Relaxed structures: Rb4IrAuC4

Films of Rb4IrAuC4 with (11-20) faces were cut to different thicknesses. Each has the bulk's composition, and bare surfaces. Indices refer to the conventional cell of the ordered crystal (P-3m1). The in-plane lattice was held at the bulk's, and all atoms relaxed.

Rb4IrAuC4 (P-3m1), relaxed in PBE (GPAW):
{"group": "P-3m1", "cell": {"a": 5.515, "c": 10.533}, "sites": [["Au", "1a", 0, 0, 0], ["C", "2c", 0, 0, 0.1915], ["C", "2c", 0, 0, 0.313], ["Ir", "1b", 0, 0, 0.5], ["Rb", "2d", "1/3", "2/3", 0.1814], ["Rb", "2d", "1/3", "2/3", 0.6159]]}

The (11-20) surface of Rb4IrAuC4 (P-3m1), 5.5 Å film, relaxed in PBE (GPAW):
20
Lattice="10.5328 0 0 0 9.5537 0 0 0 15.762" pbc="T T F"
Rb 3.712 2.389 6.104
Rb 8.027 2.39 6.134
Rb 2.506 7.164 6.134
Rb 6.82 7.164 6.104
Au 0 0 7.879
C 2.017 0 7.879
C 3.294 0 7.879
Ir 5.266 0 7.88
C 7.239 0 7.879
C 8.516 0 7.879
Au 0 4.777 7.883
C 2.017 4.777 7.883
C 3.294 4.777 7.883
Ir 5.266 4.777 7.882
C 7.239 4.777 7.883
C 8.516 4.777 7.883
Rb 2.506 2.387 9.628
Rb 8.027 7.166 9.628
Rb 6.82 2.387 9.658
Rb 3.712 7.166 9.658

The (11-20) surface of Rb4IrAuC4 (P-3m1), 8.3 Å film, relaxed in PBE (GPAW):
30
Lattice="10.5328 0 0 0 9.5537 0 0 0 18.5241" pbc="T T F"
Rb 3.879 1.89 6.419
Rb 6.653 7.664 6.419
Rb 8.412 1.899 6.581
C 2.017 4.697 6.605
Au 0 4.777 6.586
C 3.293 4.769 6.591
Ir 5.266 4.777 6.578
C 7.24 4.785 6.591
C 8.516 4.857 6.605
Rb 2.121 7.655 6.581
Au 0 0 9.262
Ir 5.266 0 9.262
C 7.234 0.015 9.262
C 8.515 0.042 9.262
Rb 1.74 3.184 9.262
Rb 6.38 3.245 9.262
Rb 4.153 6.309 9.262
Rb 8.793 6.37 9.262
C 2.018 9.511 9.262
C 3.299 9.539 9.262
Rb 8.412 1.899 11.944
C 2.017 4.697 11.92
Au 0 4.777 11.938
C 3.293 4.769 11.933
Ir 5.266 4.777 11.946
C 7.24 4.785 11.933
C 8.516 4.857 11.92
Rb 2.121 7.655 11.944
Rb 3.879 1.89 12.105
Rb 6.653 7.664 12.105

The (11-20) surface of Rb4IrAuC4 (P-3m1), 11.0 Å film, relaxed in PBE (GPAW):
40
Lattice="10.5328 0 0 0 9.5537 0 0 0 21.2861" pbc="T T F"
Rb 3.765 1.954 6.366
Rb 6.768 7.599 6.366
Rb 8.092 1.928 6.458
Rb 2.441 7.625 6.458
C 2.017 4.728 6.906
Au 0 4.777 6.871
C 3.294 4.774 6.933
Ir 5.266 4.777 6.939
C 7.239 4.779 6.933
C 8.516 4.825 6.906
Ir 5.266 0 8.798
C 7.235 0.003 8.882
C 3.298 9.551 8.882
Au 0 0 8.958
C 8.513 0.004 8.954
C 2.02 9.55 8.954
Rb 1.715 3.167 9.474
Rb 6.462 3.221 9.54
Rb 4.071 6.333 9.54
Rb 8.818 6.387 9.474
Rb 4.071 1.556 11.746
Rb 6.462 7.998 11.746
Rb 8.818 1.61 11.812
Rb 1.715 7.944 11.812
Au 0 4.777 12.328
C 2.02 4.773 12.332
C 8.513 4.781 12.332
C 3.298 4.774 12.404
C 7.235 4.78 12.404
Ir 5.266 4.777 12.488
Ir 5.266 0 14.347
Au 0 0 14.415
C 7.239 0.003 14.354
C 8.516 0.048 14.38
C 2.017 9.505 14.38
C 3.294 9.551 14.354
Rb 2.441 2.849 14.829
Rb 8.092 6.705 14.829
Rb 6.768 2.823 14.92
Rb 3.765 6.731 14.92
